Relaxed structures: BaMg2InGa

In BaMg2InGa, every In atom was replaced by Zn, Ag or Cd. Each began in the structure of BaMg2InGa, and the atoms and the lattice relaxed within its symmetry.

BaMg2InGa (I4mm), relaxed in AM05 (VASP):
{"group": "I4mm", "cell": {"a": 4.752, "c": 12.037}, "sites": [["Ba", "2a", 0, 0, 0.9995], ["Ga", "2a", 0, 0, 0.3873], ["In", "2a", 0, 0, 0.6123], ["Mg", "4b", 0, 0.5, 0.2607]]}

BaMg2InGa (I4mm), relaxed in r2SCAN+D3(BJ)-ATM (our DFT code):
{"group": "I4mm", "cell": {"a": 4.77, "c": 12.031}, "sites": [["Ba", "2a", 0, 0, 0.9999], ["Ga", "2a", 0, 0, 0.3861], ["In", "2a", 0, 0, 0.613], ["Mg", "4b", 0, 0.5, 0.2608]]}

BaMg2InGa (I4mm), relaxed in OFR2 (VASP):
{"group": "I4mm", "cell": {"a": 4.738, "c": 12.011}, "sites": [["Ba", "2a", 0, 0, 0.9996], ["Ga", "2a", 0, 0, 0.3869], ["In", "2a", 0, 0, 0.6129], ["Mg", "4b", 0, 0.5, 0.2605]]}

BaMg2InGa (I4mm), relaxed in HSE06 (our DFT code):
{"group": "I4mm", "cell": {"a": 4.807, "c": 12.15}, "sites": [["Ba", "2a", 0, 0, 0.9995], ["Ga", "2a", 0, 0, 0.3875], ["In", "2a", 0, 0, 0.6119], ["Mg", "4b", 0, 0.5, 0.2607]]}

BaMg2ZnGa (I4mm), relaxed in PBEsol (our DFT code):
{"group": "I4mm", "cell": {"a": 4.713, "c": 11.283}, "sites": [["Ba", "2a", 0, 0, 0.0016], ["Ga", "2a", 0, 0, 0.3924], ["Mg", "4b", 0, 0.5, 0.2563], ["Zn", "2a", 0, 0, 0.6137]]}

BaMg2ZnGa (I4mm), relaxed in AM05 (VASP):
{"group": "I4mm", "cell": {"a": 4.726, "c": 11.318}, "sites": [["Ba", "2a", 0, 0, 0.0016], ["Ga", "2a", 0, 0, 0.3923], ["Mg", "4b", 0, 0.5, 0.2565], ["Zn", "2a", 0, 0, 0.6135]]}

BaMg2ZnGa (I4mm), relaxed in r2SCAN+D3(BJ)-ATM (our DFT code):
{"group": "I4mm", "cell": {"a": 4.737, "c": 11.326}, "sites": [["Ba", "2a", 0, 0, 0.0021], ["Ga", "2a", 0, 0, 0.3906], ["Mg", "4b", 0, 0.5, 0.2572], ["Zn", "2a", 0, 0, 0.6132]]}

BaMg2ZnGa (I4mm), relaxed in HSE06 (our DFT code):
{"group": "I4mm", "cell": {"a": 4.791, "c": 11.507}, "sites": [["Ba", "2a", 0, 0, 0.0014], ["Ga", "2a", 0, 0, 0.3891], ["Mg", "4b", 0, 0.5, 0.259], ["Zn", "2a", 0, 0, 0.612]]}

BaMg2AgGa (I4mm), relaxed in PBEsol (our DFT code) (doubtful: it relaxed to a cell whose proportions differ from the given one's by over 8%):
{"group": "I4mm", "cell": {"a": 4.575, "c": 12.155}, "sites": [["Ag", "2a", 0, 0, 0.6148], ["Ba", "2a", 0, 0, 0.001], ["Ga", "2a", 0, 0, 0.3939], ["Mg", "4b", 0, 0.5, 0.2554]]}

BaMg2AgGa (I4mm), relaxed in AM05 (VASP) (doubtful: it relaxed to a cell whose proportions differ from the given one's by over 8%):
{"group": "I4mm", "cell": {"a": 4.586, "c": 12.203}, "sites": [["Ag", "2a", 0, 0, 0.6143], ["Ba", "2a", 0, 0, 0.0009], ["Ga", "2a", 0, 0, 0.394], ["Mg", "4b", 0, 0.5, 0.2556]]}

BaMg2AgGa (I4mm), relaxed in HSE06 (our DFT code):
{"group": "I4mm", "cell": {"a": 4.831, "c": 11.448}, "sites": [["Ag", "2a", 0, 0, 0.6179], ["Ba", "2a", 0, 0, 0.9978], ["Ga", "2a", 0, 0, 0.3849], ["Mg", "4b", 0, 0.5, 0.2599]]}

BaMg2CdGa (I4mm), relaxed in PBEsol (our DFT code):
{"group": "I4mm", "cell": {"a": 4.757, "c": 11.793}, "sites": [["Ba", "2a", 0, 0, 0.9983], ["Cd", "2a", 0, 0, 0.6132], ["Ga", "2a", 0, 0, 0.3862], ["Mg", "4b", 0, 0.5, 0.2613]]}

BaMg2CdGa (I4mm), relaxed in AM05 (VASP):
{"group": "I4mm", "cell": {"a": 4.771, "c": 11.838}, "sites": [["Ba", "2a", 0, 0, 0.9983], ["Cd", "2a", 0, 0, 0.613], ["Ga", "2a", 0, 0, 0.3859], ["Mg", "4b", 0, 0.5, 0.2615]]}

BaMg2CdGa (I4mm), relaxed in r2SCAN+D3(BJ)-ATM (our DFT code):
{"group": "I4mm", "cell": {"a": 4.781, "c": 11.851}, "sites": [["Ba", "2a", 0, 0, 0.9989], ["Cd", "2a", 0, 0, 0.6128], ["Ga", "2a", 0, 0, 0.3839], ["Mg", "4b", 0, 0.5, 0.2624]]}

BaMg2CdGa (I4mm), relaxed in OFR2 (VASP):
{"group": "I4mm", "cell": {"a": 4.744, "c": 11.823}, "sites": [["Ba", "2a", 0, 0, 0.9986], ["Cd", "2a", 0, 0, 0.6132], ["Ga", "2a", 0, 0, 0.3853], ["Mg", "4b", 0, 0.5, 0.2616]]}

BaMg2CdGa (I4mm), relaxed in HSE06 (our DFT code):
{"group": "I4mm", "cell": {"a": 4.84, "c": 11.957}, "sites": [["Ba", "2a", 0, 0, 0.9981], ["Cd", "2a", 0, 0, 0.6126], ["Ga", "2a", 0, 0, 0.3832], ["Mg", "4b", 0, 0.5, 0.2632]]}

BaMg2AgGa (I4mm), held on the lattice of BaMg2InGa, relaxed in r2SCAN (our DFT code):
{"group": "I4mm", "cell": {"a": 4.794, "c": 12.109}, "sites": [["Ag", "2a", 0, 0, 0.6161], ["Ba", "2a", 0, 0, 0.0002], ["Ga", "2a", 0, 0, 0.3861], ["Mg", "4b", 0, 0.5, 0.259]]}

BaMg2AgGa (I4mm), held on the lattice of BaMg2InGa, relaxed in PBEsol (our DFT code):
{"group": "I4mm", "cell": {"a": 4.741, "c": 12.015}, "sites": [["Ag", "2a", 0, 0, 0.6162], ["Ba", "2a", 0, 0, 0.9999], ["Ga", "2a", 0, 0, 0.3922], ["Mg", "4b", 0, 0.5, 0.2561]]}

BaMg2AgGa (I4mm), held on the lattice of BaMg2InGa, relaxed in AM05 (VASP):
{"group": "I4mm", "cell": {"a": 4.752, "c": 12.037}, "sites": [["Ag", "2a", 0, 0, 0.6158], ["Ba", "2a", 0, 0, 0.9998], ["Ga", "2a", 0, 0, 0.3919], ["Mg", "4b", 0, 0.5, 0.2564]]}

BaMg2AgGa (I4mm), held on the lattice of BaMg2InGa, relaxed in r2SCAN+D3(BJ)-ATM (our DFT code):
{"group": "I4mm", "cell": {"a": 4.77, "c": 12.031}, "sites": [["Ag", "2a", 0, 0, 0.616], ["Ba", "2a", 0, 0, 0.0001], ["Ga", "2a", 0, 0, 0.3859], ["Mg", "4b", 0, 0.5, 0.2592]]}

BaMg2AgGa (I4mm), held on the lattice of BaMg2InGa, relaxed in HSE06 (our DFT code):
{"group": "I4mm", "cell": {"a": 4.807, "c": 12.149}, "sites": [["Ag", "2a", 0, 0, 0.6155], ["Ba", "2a", 0, 0, 0.9985], ["Ga", "2a", 0, 0, 0.3862], ["Mg", "4b", 0, 0.5, 0.2601]]}
